Relaxed structures: InAs

The amount of Nb in InAs was varied, by putting it in place of one In atom in cells of 32, 16 and 8 atoms. In each cell the atoms and the lattice relaxed.

InAs (F-43m), relaxed in SOGGA11 (VASP):
{"group": "F-43m", "cell": {"a": 6.143}, "sites": [["As", "4d", 0.25, 0.25, 0.75], ["In", "4a", 0, 0, 0]]}

InAs (F-43m), relaxed in SCAN (VASP):
{"group": "F-43m", "cell": {"a": 6.09}, "sites": [["As", "4d", 0.25, 0.25, 0.75], ["In", "4a", 0, 0, 0]]}

InAs (F-43m), relaxed in HISS (our DFT code):
{"group": "F-43m", "cell": {"a": 6.064}, "sites": [["As", "4d", 0.25, 0.25, 0.75], ["In", "4a", 0, 0, 0]]}

Nb substituting for In in InAs (F-43m), 6.25% Nb, spin-polarized, relaxed in r2SCAN (our DFT code):
{"group": "I-43m", "cell": {"a": 12.205}, "sites": [["As", "8c", 0.1213, 0.1213, 0.8787], ["As", "24g", 0.125, 0.3748, 0.6252], ["In", "6b", 0, 0, 0.5], ["In", "24g", 0.0003, 0.2496, 0.7504], ["Nb", "2a", 0, 0, 0]]}

Nb substituting for In in InAs (F-43m), 6.25% Nb, spin-polarized, relaxed in PBEsol (VASP):
{"group": "I-43m", "cell": {"a": 12.161}, "sites": [["As", "8c", 0.12, 0.12, 0.88], ["As", "24g", 0.125, 0.3747, 0.6253], ["In", "6b", 0, 0, 0.5], ["In", "24g", 0.0003, 0.2493, 0.7507], ["Nb", "2a", 0, 0, 0]]}

Nb substituting for In in InAs (F-43m), 6.25% Nb, spin-polarized, relaxed in SOGGA11 (VASP):
{"group": "I-43m", "cell": {"a": 12.253}, "sites": [["As", "8c", 0.119, 0.119, 0.881], ["As", "24g", 0.1251, 0.3746, 0.6254], ["In", "6b", 0, 0, 0.5], ["In", "24g", 0.0007, 0.249, 0.751], ["Nb", "2a", 0, 0, 0]]}

Nb substituting for In in InAs (F-43m), 6.25% Nb, spin-polarized, relaxed in HSE06 (our DFT code):
{"group": "I-43m", "cell": {"a": 12.19}, "sites": [["As", "8c", 0.1221, 0.1221, 0.8779], ["As", "24g", 0.1251, 0.1251, 0.3749], ["In", "6b", 0, 0, 0.5], ["In", "24g", 0.0007, 0.2496, 0.7504], ["Nb", "2a", 0, 0, 0]]}

Nb substituting for In in InAs (F-43m), 6.25% Nb, spin-polarized, relaxed in HISS (our DFT code):
{"group": "I-43m", "cell": {"a": 12.119}, "sites": [["As", "8c", 0.1231, 0.1231, 0.8769], ["As", "24g", 0.125, 0.125, 0.3749], ["In", "6b", 0, 0, 0.5], ["In", "24g", 0.0004, 0.2499, 0.7501], ["Nb", "2a", 0, 0, 0]]}

Nb substituting for In in InAs (F-43m), 12.5% Nb, spin-polarized, relaxed in r2SCAN (our DFT code):
{"group": "F-43m", "cell": {"a": 12.187}, "sites": [["As", "16e", 0.1221, 0.1221, 0.8779], ["As", "16e", 0.125, 0.125, 0.375], ["In", "4b", 0, 0, 0.5], ["In", "24g", 0.0001, 0.25, 0.75], ["Nb", "4a", 0, 0, 0]]}

Nb substituting for In in InAs (F-43m), 12.5% Nb, spin-polarized, relaxed in PBEsol (VASP):
{"group": "F-43m", "cell": {"a": 12.143}, "sites": [["As", "16e", 0.1205, 0.1205, 0.8795], ["As", "16e", 0.1248, 0.1248, 0.3752], ["In", "4b", 0, 0, 0.5], ["In", "24g", 0.0003, 0.25, 0.25], ["Nb", "4a", 0, 0, 0]]}

Nb substituting for In in InAs (F-43m), 12.5% Nb, spin-polarized, relaxed in HSE06 (our DFT code):
{"group": "F-43m", "cell": {"a": 12.165}, "sites": [["As", "16e", 0.1228, 0.1228, 0.8772], ["As", "16e", 0.1252, 0.1252, 0.3749], ["In", "4b", 0, 0, 0.5], ["In", "24g", 0.0013, 0.25, 0.75], ["Nb", "4a", 0, 0, 0]]}

Nb substituting for In in InAs (F-43m), 12.5% Nb, spin-polarized, relaxed in HISS (our DFT code):
{"group": "F-43m", "cell": {"a": 12.094}, "sites": [["As", "16e", 0.1236, 0.1236, 0.8764], ["As", "16e", 0.1252, 0.1252, 0.3748], ["In", "4b", 0, 0, 0.5], ["In", "24g", 0.0013, 0.25, 0.75], ["Nb", "4a", 0, 0, 0]]}

Nb substituting for In in InAs (F-43m), 25% Nb, spin-polarized, relaxed in r2SCAN (our DFT code):
{"group": "P-43m", "cell": {"a": 6.077}, "sites": [["As", "4e", 0.2445, 0.2445, 0.7555], ["In", "3c", 0, 0.5, 0.5], ["Nb", "1a", 0, 0, 0]]}

Nb substituting for In in InAs (F-43m), 25% Nb, spin-polarized, relaxed in LDA (GPAW) (doubtful):
{"group": "P-43m", "cell": {"a": 5.979}, "sites": [["As", "4e", 0.2386, 0.2386, 0.7614], ["In", "3c", 0, 0.5, 0.5], ["Nb", "1a", 0, 0, 0]]}

Nb substituting for In in InAs (F-43m), 25% Nb, spin-polarized, relaxed in SOGGA11 (VASP) (doubtful):
{"group": "P-43m", "cell": {"a": 6.077}, "sites": [["As", "4e", 0.2369, 0.2369, 0.7631], ["In", "3c", 0, 0.5, 0.5], ["Nb", "1a", 0, 0, 0]]}

Nb substituting for In in InAs (F-43m), 25% Nb, spin-polarized, relaxed in SCAN (VASP):
{"group": "P-43m", "cell": {"a": 6.062}, "sites": [["As", "4e", 0.2449, 0.2449, 0.7551], ["In", "3c", 0, 0.5, 0.5], ["Nb", "1a", 0, 0, 0]]}

Nb substituting for In in InAs (F-43m), 25% Nb, spin-polarized, relaxed in HISS (our DFT code) (doubtful: the k-mesh, or the interpolation on it, may be too coarse):
{"group": "P-43m", "cell": {"a": 6.054}, "sites": [["As", "4e", 0.2493, 0.2493, 0.7507], ["In", "3c", 0, 0.5, 0.5], ["Nb", "1a", 0, 0, 0]]}
